Relaxed structures: PtAu2

In PtAu2, every Au atom was replaced by Cu or Zn. Each began in the structure of PtAu2, and the atoms and the lattice relaxed within its symmetry.

PtAu2 (P-3m1), relaxed in PBEsol+SOC (our DFT code):
{"group": "P-3m1", "cell": {"a": 2.832, "c": 6.993}, "sites": [["Au", "2d", "1/3", "2/3", 0.3307], ["Pt", "1a", 0, 0, 0]]}

PtAu2 (P-3m1), relaxed in vdW-DF3-opt1 (Quantum ESPRESSO):
{"group": "P-3m1", "cell": {"a": 2.853, "c": 7.023}, "sites": [["Au", "2d", "1/3", "2/3", 0.3306], ["Pt", "1a", 0, 0, 0]]}

PtAu2 (P-3m1), relaxed in r2SCAN+rVV10+SOC (our DFT code):
{"group": "P-3m1", "cell": {"a": 2.839, "c": 7.018}, "sites": [["Au", "2d", "1/3", "2/3", 0.3307], ["Pt", "1a", 0, 0, 0]]}

PtAu2 (P-3m1), relaxed in HISS (our DFT code):
{"group": "P-3m1", "cell": {"a": 2.835, "c": 7.13}, "sites": [["Au", "2d", "1/3", "2/3", 0.3302], ["Pt", "1a", 0, 0, 0]]}

PtAu2 (P-3m1), relaxed in vdW-DF-C09 (SIESTA):
{"group": "P-3m1", "cell": {"a": 2.849, "c": 7.022}, "sites": [["Au", "2d", "1/3", "2/3", 0.3302], ["Pt", "1a", 0, 0, 0]]}

PtCu2 (P-3m1), relaxed in PBEsol+SOC (our DFT code):
{"group": "P-3m1", "cell": {"a": 2.656, "c": 6.29}, "sites": [["Cu", "2d", "1/3", "2/3", 0.3445], ["Pt", "1a", 0, 0, 0]]}

PtCu2 (P-3m1), relaxed in r2SCAN+rVV10+SOC (our DFT code):
{"group": "P-3m1", "cell": {"a": 2.661, "c": 6.284}, "sites": [["Cu", "2d", "1/3", "2/3", 0.345], ["Pt", "1a", 0, 0, 0]]}

PtCu2 (P-3m1), relaxed in HSE06 (our DFT code):
{"group": "P-3m1", "cell": {"a": 2.674, "c": 6.417}, "sites": [["Cu", "2d", "1/3", "2/3", 0.3425], ["Pt", "1a", 0, 0, 0]]}

PtCu2 (P-3m1), relaxed in vdW-DF-C09 (SIESTA):
{"group": "P-3m1", "cell": {"a": 2.664, "c": 6.279}, "sites": [["Cu", "2d", "1/3", "2/3", 0.3448], ["Pt", "1a", 0, 0, 0]]}

PtZn2 (P-3m1), relaxed in r2SCAN (our DFT code):
{"group": "P-3m1", "cell": {"a": 2.827, "c": 6.318}, "sites": [["Pt", "1a", 0, 0, 0], ["Zn", "2d", "1/3", "2/3", 0.3302]]}

PtZn2 (P-3m1), relaxed in PBEsol (VASP):
{"group": "P-3m1", "cell": {"a": 2.802, "c": 6.344}, "sites": [["Pt", "1a", 0, 0, 0], ["Zn", "2d", "1/3", "2/3", 0.3308]]}

PtZn2 (P-3m1), relaxed in PBEsol+SOC (our DFT code):
{"group": "P-3m1", "cell": {"a": 2.796, "c": 6.341}, "sites": [["Pt", "1a", 0, 0, 0], ["Zn", "2d", "1/3", "2/3", 0.3314]]}

PtZn2 (P-3m1), relaxed in vdW-DF3-opt1 (Quantum ESPRESSO):
{"group": "P-3m1", "cell": {"a": 2.823, "c": 6.276}, "sites": [["Pt", "1a", 0, 0, 0], ["Zn", "2d", "1/3", "2/3", 0.3317]]}

PtZn2 (P-3m1), relaxed in r2SCAN+rVV10+SOC (our DFT code):
{"group": "P-3m1", "cell": {"a": 2.803, "c": 6.321}, "sites": [["Pt", "1a", 0, 0, 0], ["Zn", "2d", "1/3", "2/3", 0.3314]]}

PtZn2 (P-3m1), relaxed in HISS (our DFT code):
{"group": "P-3m1", "cell": {"a": 2.843, "c": 6.36}, "sites": [["Pt", "1a", 0, 0, 0], ["Zn", "2d", "1/3", "2/3", 0.3244]]}

PtZn2 (P-3m1), relaxed in HSE06 (our DFT code):
{"group": "P-3m1", "cell": {"a": 2.853, "c": 6.386}, "sites": [["Pt", "1a", 0, 0, 0], ["Zn", "2d", "1/3", "2/3", 0.3244]]}

PtZn2 (P-3m1), relaxed in vdW-DF-C09 (SIESTA):
{"group": "P-3m1", "cell": {"a": 2.778, "c": 6.406}, "sites": [["Pt", "1a", 0, 0, 0], ["Zn", "2d", "1/3", "2/3", 0.3318]]}

PtZn2 (P-3m1), held on the lattice of PtAu2, relaxed in r2SCAN (our DFT code):
{"group": "P-3m1", "cell": {"a": 2.86, "c": 7.057}, "sites": [["Pt", "1a", 0, 0, 0], ["Zn", "2d", "1/3", "2/3", 0.3077]]}

PtZn2 (P-3m1), held on the lattice of PtAu2, relaxed in PBEsol (VASP):
{"group": "P-3m1", "cell": {"a": 2.837, "c": 6.987}, "sites": [["Pt", "1a", 0, 0, 0], ["Zn", "2d", "1/3", "2/3", 0.3131]]}

PtZn2 (P-3m1), held on the lattice of PtAu2, relaxed in PBEsol+SOC (our DFT code):
{"group": "P-3m1", "cell": {"a": 2.832, "c": 6.993}, "sites": [["Pt", "1a", 0, 0, 0], ["Zn", "2d", "1/3", "2/3", 0.3136]]}

PtZn2 (P-3m1), held on the lattice of PtAu2, relaxed in r2SCAN+rVV10+SOC (our DFT code):
{"group": "P-3m1", "cell": {"a": 2.839, "c": 7.018}, "sites": [["Pt", "1a", 0, 0, 0], ["Zn", "2d", "1/3", "2/3", 0.3124]]}

PtZn2 (P-3m1), held on the lattice of PtAu2, relaxed in HSE06 (our DFT code):
{"group": "P-3m1", "cell": {"a": 2.841, "c": 7.137}, "sites": [["Pt", "1a", 0, 0, 0], ["Zn", "2d", "1/3", "2/3", 0.3041]]}

PtZn2 (P-3m1), held on the lattice of PtAu2, relaxed in vdW-DF-C09 (SIESTA):
{"group": "P-3m1", "cell": {"a": 2.849, "c": 7.022}, "sites": [["Pt", "1a", 0, 0, 0], ["Zn", "2d", "1/3", "2/3", 0.3187]]}
